Relaxed structures: Ti3VWC5

In Ti3VWC5, every Ti atom was replaced by Nb or Hf. Each began in the structure of Ti3VWC5, and the atoms and the lattice relaxed within its symmetry.

Ti3VWC5 (R3m), relaxed in r2SCAN (VASP):
{"group": "R3m", "cell": {"a": 3.036, "c": 37.346}, "sites": [["C", "3a", 0, 0, 0.0018], ["C", "3a", 0, 0, 0.2002], ["C", "3a", 0, 0, 0.3981], ["C", "3a", 0, 0, 0.6009], ["C", "3a", 0, 0, 0.7989], ["Ti", "3a", 0, 0, 0.0978], ["Ti", "3a", 0, 0, 0.3018], ["Ti", "3a", 0, 0, 0.9012], ["V", "3a", 0, 0, 0.6997], ["W", "3a", 0, 0, 0.4996]]}

Ti3VWC5 (R3m), relaxed in PBEsol (Quantum ESPRESSO):
{"group": "R3m", "cell": {"a": 3.013, "c": 37.039}, "sites": [["C", "3a", 0, 0, 0.2013], ["C", "3a", 0, 0, 0.399], ["C", "3a", 0, 0, 0.6021], ["C", "3a", 0, 0, 0.7996], ["C", "3a", 0, 0, 0.9981], ["Ti", "3a", 0, 0, 0.0987], ["Ti", "3a", 0, 0, 0.6982], ["Ti", "3a", 0, 0, 0.9022], ["V", "3a", 0, 0, 0.3003], ["W", "3a", 0, 0, 0.5004]]}

Ti3VWC5 (R3m), relaxed in AM05 (VASP):
{"group": "R3m", "cell": {"a": 3.01, "c": 37.02}, "sites": [["C", "3a", 0, 0, 0.0019], ["C", "3a", 0, 0, 0.2004], ["C", "3a", 0, 0, 0.398], ["C", "3a", 0, 0, 0.601], ["C", "3a", 0, 0, 0.7987], ["Ti", "3a", 0, 0, 0.0979], ["Ti", "3a", 0, 0, 0.3018], ["Ti", "3a", 0, 0, 0.9012], ["V", "3a", 0, 0, 0.6997], ["W", "3a", 0, 0, 0.4996]]}

Nb3VWC5 (R3m), relaxed in PBEsol (Quantum ESPRESSO):
{"group": "R3m", "cell": {"a": 3.095, "c": 37.682}, "sites": [["C", "3a", 0, 0, 0.0035], ["C", "3a", 0, 0, 0.1984], ["C", "3a", 0, 0, 0.3973], ["C", "3a", 0, 0, 0.6012], ["C", "3a", 0, 0, 0.7997], ["Nb", "3a", 0, 0, 0.0978], ["Nb", "3a", 0, 0, 0.3025], ["Nb", "3a", 0, 0, 0.9], ["V", "3a", 0, 0, 0.7004], ["W", "3a", 0, 0, 0.4993]]}

Nb3VWC5 (R3m), relaxed in AM05 (SIESTA):
{"group": "R3m", "cell": {"a": 3.097, "c": 37.721}, "sites": [["C", "3a", 0, 0, 0.2003], ["C", "3a", 0, 0, 0.3988], ["C", "3a", 0, 0, 0.6027], ["C", "3a", 0, 0, 0.8016], ["C", "3a", 0, 0, 0.9965], ["Nb", "3a", 0, 0, 0.0999], ["Nb", "3a", 0, 0, 0.6976], ["Nb", "3a", 0, 0, 0.9021], ["V", "3a", 0, 0, 0.2996], ["W", "3a", 0, 0, 0.5007]]}

Hf3VWC5 (R3m), relaxed in PBEsol (Quantum ESPRESSO):
{"group": "R3m", "cell": {"a": 3.15, "c": 38.592}, "sites": [["C", "3a", 0, 0, 0.0045], ["C", "3a", 0, 0, 0.1972], ["C", "3a", 0, 0, 0.3969], ["C", "3a", 0, 0, 0.6008], ["C", "3a", 0, 0, 0.8006], ["Hf", "3a", 0, 0, 0.098], ["Hf", "3a", 0, 0, 0.3031], ["Hf", "3a", 0, 0, 0.8996], ["V", "3a", 0, 0, 0.7005], ["W", "3a", 0, 0, 0.4989]]}

Hf3VWC5 (R3m), relaxed in AM05 (VASP):
{"group": "R3m", "cell": {"a": 3.143, "c": 38.51}, "sites": [["C", "3a", 0, 0, 0.1995], ["C", "3a", 0, 0, 0.3993], ["C", "3a", 0, 0, 0.603], ["C", "3a", 0, 0, 0.8028], ["C", "3a", 0, 0, 0.9956], ["Hf", "3a", 0, 0, 0.1004], ["Hf", "3a", 0, 0, 0.6969], ["Hf", "3a", 0, 0, 0.9019], ["V", "3a", 0, 0, 0.2995], ["W", "3a", 0, 0, 0.501]]}

Hf3VWC5 (R3m), held on the lattice of Ti3VWC5, relaxed in r2SCAN (VASP):
{"group": "R3m", "cell": {"a": 3.036, "c": 37.345}, "sites": [["C", "3a", 0, 0, 0.1999], ["C", "3a", 0, 0, 0.399], ["C", "3a", 0, 0, 0.6035], ["C", "3a", 0, 0, 0.8024], ["C", "3a", 0, 0, 0.9953], ["Hf", "3a", 0, 0, 0.1001], ["Hf", "3a", 0, 0, 0.6967], ["Hf", "3a", 0, 0, 0.9023], ["V", "3a", 0, 0, 0.2996], ["W", "3a", 0, 0, 0.5011]]}

Hf3VWC5 (R3m), held on the lattice of Ti3VWC5, relaxed in PBEsol (Quantum ESPRESSO):
{"group": "R3m", "cell": {"a": 3.013, "c": 37.039}, "sites": [["C", "3a", 0, 0, 0.2], ["C", "3a", 0, 0, 0.3989], ["C", "3a", 0, 0, 0.6038], ["C", "3a", 0, 0, 0.8025], ["C", "3a", 0, 0, 0.995], ["Hf", "3a", 0, 0, 0.1001], ["Hf", "3a", 0, 0, 0.6966], ["Hf", "3a", 0, 0, 0.9024], ["V", "3a", 0, 0, 0.2996], ["W", "3a", 0, 0, 0.5012]]}

Hf3VWC5 (R3m), held on the lattice of Ti3VWC5, relaxed in AM05 (SIESTA):
{"group": "R3m", "cell": {"a": 3.015, "c": 37.059}, "sites": [["C", "3a", 0, 0, 0.2], ["C", "3a", 0, 0, 0.3989], ["C", "3a", 0, 0, 0.6038], ["C", "3a", 0, 0, 0.8025], ["C", "3a", 0, 0, 0.995], ["Hf", "3a", 0, 0, 0.1002], ["Hf", "3a", 0, 0, 0.6966], ["Hf", "3a", 0, 0, 0.9023], ["V", "3a", 0, 0, 0.2996], ["W", "3a", 0, 0, 0.5012]]}
